Relaxed structures: BaPtZn

In BaPtZn, one Zn atom in 12 was replaced by Al, Cd or In. All runs used one cell of 36 atoms, in which the atoms and the lattice relaxed.

Al substituting for Zn in BaPtZn (P63/mmc), 1 in 12, relaxed in r2SCAN:
{"group": "P31m", "cell": {"a": 7.659, "c": 18.561}, "sites": [["Al", "1a", 0, 0, 0.6252], ["Ba", "3c", 0, 0.6633, 0.4976], ["Ba", "3c", 0, 0.6635, 0.7525], ["Ba", "3c", 0, 0.6669, 0.249], ["Ba", "3c", 0, 0.6672, 0.0009], ["Pt", "1a", 0, 0, 0.1235], ["Pt", "1a", 0, 0, 0.376], ["Pt", "2b", "1/3", "2/3", 0.1235], ["Pt", "2b", "1/3", "2/3", 0.3749], ["Pt", "3c", 0, 0.3222, 0.6235], ["Pt", "3c", 0, 0.3333, 0.8781], ["Zn", "1a", 0, 0, 0.875], ["Zn", "2b", "1/3", "2/3", 0.6255], ["Zn", "2b", "1/3", "2/3", 0.8767], ["Zn", "3c", 0, 0.3327, 0.3726], ["Zn", "3c", 0, 0.3335, 0.1255]]}

Al substituting for Zn in BaPtZn (P63/mmc), 1 in 12, relaxed in PBEsol:
{"group": "P31m", "cell": {"a": 7.601, "c": 18.134}, "sites": [["Al", "1a", 0, 0, 0.6253], ["Ba", "3c", 0, 0.6632, 0.7525], ["Ba", "3c", 0, 0.6633, 0.4977], ["Ba", "3c", 0, 0.6668, 0.2491], ["Ba", "3c", 0, 0.6673, 0.0008], ["Pt", "1a", 0, 0, 0.1234], ["Pt", "1a", 0, 0, 0.3767], ["Pt", "2b", "1/3", "2/3", 0.1233], ["Pt", "2b", "1/3", "2/3", 0.375], ["Pt", "3c", 0, 0.3234, 0.6234], ["Pt", "3c", 0, 0.3332, 0.878], ["Zn", "1a", 0, 0, 0.8746], ["Zn", "2b", "1/3", "2/3", 0.6254], ["Zn", "2b", "1/3", "2/3", 0.8769], ["Zn", "3c", 0, 0.3327, 0.3728], ["Zn", "3c", 0, 0.3335, 0.1254]]}

Al substituting for Zn in BaPtZn (P63/mmc), 1 in 12, relaxed in HSE06:
{"group": "P31m", "cell": {"a": 7.722, "c": 18.543}, "sites": [["Al", "1a", 0, 0, 0.6249], ["Ba", "3c", 0, 0.6645, 0.4977], ["Ba", "3c", 0, 0.665, 0.7524], ["Ba", "3c", 0, 0.6669, 0.249], ["Ba", "3c", 0, 0.667, 0.0008], ["Pt", "1a", 0, 0, 0.1234], ["Pt", "1a", 0, 0, 0.3763], ["Pt", "2b", "1/3", "2/3", 0.1234], ["Pt", "2b", "1/3", "2/3", 0.3749], ["Pt", "3c", 0, 0.3194, 0.6234], ["Pt", "3c", 0, 0.3334, 0.8781], ["Zn", "1a", 0, 0, 0.8755], ["Zn", "2b", "1/3", "2/3", 0.6254], ["Zn", "2b", "1/3", "2/3", 0.8767], ["Zn", "3c", 0, 0.3328, 0.3729], ["Zn", "3c", 0, 0.3335, 0.1253]]}

Cd substituting for Zn in BaPtZn (P63/mmc), 1 in 12, relaxed in r2SCAN:
{"group": "P31m", "cell": {"a": 7.711, "c": 18.411}, "sites": [["Ba", "3c", 0, 0.6622, 0.7518], ["Ba", "3c", 0, 0.6632, 0.4984], ["Ba", "3c", 0, 0.6666, 0.2495], ["Ba", "3c", 0, 0.6671, 0.0006], ["Cd", "1a", 0, 0, 0.6262], ["Pt", "1a", 0, 0, 0.1234], ["Pt", "1a", 0, 0, 0.3764], ["Pt", "2b", "1/3", "2/3", 0.1233], ["Pt", "2b", "1/3", "2/3", 0.3756], ["Pt", "3c", 0, 0.3333, 0.8773], ["Pt", "3c", 0, 0.3509, 0.623], ["Zn", "1a", 0, 0, 0.8742], ["Zn", "2b", "1/3", "2/3", 0.6255], ["Zn", "2b", "1/3", "2/3", 0.876], ["Zn", "3c", 0, 0.3327, 0.3735], ["Zn", "3c", 0, 0.3334, 0.1256]]}

Cd substituting for Zn in BaPtZn (P63/mmc), 1 in 12, relaxed in PBEsol:
{"group": "P31m", "cell": {"a": 7.652, "c": 17.992}, "sites": [["Ba", "3c", 0, 0.662, 0.7519], ["Ba", "3c", 0, 0.6631, 0.4983], ["Ba", "3c", 0, "2/3", 0.2494], ["Ba", "3c", 0, 0.6672, 0.0006], ["Cd", "1a", 0, 0, 0.6261], ["Pt", "1a", 0, 0, 0.1234], ["Pt", "1a", 0, 0, 0.3765], ["Pt", "2b", "1/3", "2/3", 0.1233], ["Pt", "2b", "1/3", "2/3", 0.3755], ["Pt", "3c", 0, 0.3333, 0.8775], ["Pt", "3c", 0, 0.3501, 0.6229], ["Zn", "1a", 0, 0, 0.8743], ["Zn", "2b", "1/3", "2/3", 0.6254], ["Zn", "2b", "1/3", "2/3", 0.8763], ["Zn", "3c", 0, 0.3327, 0.3735], ["Zn", "3c", 0, 0.3334, 0.1255]]}

Cd substituting for Zn in BaPtZn (P63/mmc), 1 in 12, relaxed in HSE06:
{"group": "P31m", "cell": {"a": 7.777, "c": 18.392}, "sites": [["Ba", "3c", 0, 0.662, 0.7517], ["Ba", "3c", 0, 0.663, 0.4985], ["Ba", "3c", 0, 0.6667, 0.2495], ["Ba", "3c", 0, 0.6672, 0.0005], ["Cd", "1a", 0, 0, 0.626], ["Pt", "1a", 0, 0, 0.1233], ["Pt", "1a", 0, 0, 0.3764], ["Pt", "2b", "1/3", "2/3", 0.1232], ["Pt", "2b", "1/3", "2/3", 0.3757], ["Pt", "3c", 0, 0.3334, 0.8774], ["Pt", "3c", 0, 0.3501, 0.623], ["Zn", "1a", 0, 0, 0.8743], ["Zn", "2b", "1/3", "2/3", 0.6253], ["Zn", "2b", "1/3", "2/3", 0.8762], ["Zn", "3c", 0, 0.3326, 0.3737], ["Zn", "3c", 0, 0.3334, 0.1254]]}

In substituting for Zn in BaPtZn (P63/mmc), 1 in 12, relaxed in r2SCAN:
{"group": "P31m", "cell": {"a": 7.705, "c": 18.505}, "sites": [["Ba", "3c", 0, 0.6603, 0.7537], ["Ba", "3c", 0, 0.661, 0.4965], ["Ba", "3c", 0, 0.667, 0.2487], ["Ba", "3c", 0, 0.6675, 0.0013], ["In", "1a", 0, 0, 0.6264], ["Pt", "1a", 0, 0, 0.1235], ["Pt", "1a", 0, 0, 0.3756], ["Pt", "2b", "1/3", "2/3", 0.1235], ["Pt", "2b", "1/3", "2/3", 0.3742], ["Pt", "3c", 0, 0.3333, 0.8786], ["Pt", "3c", 0, 0.3465, 0.6229], ["Zn", "1a", 0, 0, 0.8749], ["Zn", "2b", "1/3", "2/3", 0.6253], ["Zn", "2b", "1/3", "2/3", 0.8778], ["Zn", "3c", 0, 0.3322, 0.372], ["Zn", "3c", 0, 0.3336, 0.1255]]}

In substituting for Zn in BaPtZn (P63/mmc), 1 in 12, relaxed in PBEsol:
{"group": "P31m", "cell": {"a": 7.646, "c": 18.076}, "sites": [["Ba", "3c", 0, 0.6595, 0.7539], ["Ba", "3c", 0, 0.661, 0.4964], ["Ba", "3c", 0, 0.6669, 0.2487], ["Ba", "3c", 0, 0.6677, 0.0013], ["In", "1a", 0, 0, 0.6266], ["Pt", "1a", 0, 0, 0.1235], ["Pt", "1a", 0, 0, 0.3763], ["Pt", "2b", "1/3", "2/3", 0.1234], ["Pt", "2b", "1/3", "2/3", 0.3742], ["Pt", "3c", 0, 0.3332, 0.8786], ["Pt", "3c", 0, 0.3464, 0.6226], ["Zn", "1a", 0, 0, 0.8745], ["Zn", "2b", "1/3", "2/3", 0.6252], ["Zn", "2b", "1/3", "2/3", 0.8782], ["Zn", "3c", 0, 0.3322, 0.372], ["Zn", "3c", 0, 0.3336, 0.1254]]}

In substituting for Zn in BaPtZn (P63/mmc), 1 in 12, relaxed in HSE06:
{"group": "P31m", "cell": {"a": 7.768, "c": 18.49}, "sites": [["Ba", "3c", 0, 0.6608, 0.7536], ["Ba", "3c", 0, 0.661, 0.4967], ["Ba", "3c", 0, 0.667, 0.2487], ["Ba", "3c", 0, 0.6675, 0.0013], ["In", "1a", 0, 0, 0.6257], ["Pt", "1a", 0, 0, 0.1234], ["Pt", "1a", 0, 0, 0.3759], ["Pt", "2b", "1/3", "2/3", 0.1234], ["Pt", "2b", "1/3", "2/3", 0.3742], ["Pt", "3c", 0, 0.3335, 0.8787], ["Pt", "3c", 0, 0.3444, 0.623], ["Zn", "1a", 0, 0, 0.875], ["Zn", "2b", "1/3", "2/3", 0.6251], ["Zn", "2b", "1/3", "2/3", 0.8779], ["Zn", "3c", 0, 0.332, 0.3723], ["Zn", "3c", 0, 0.3336, 0.1253]]}
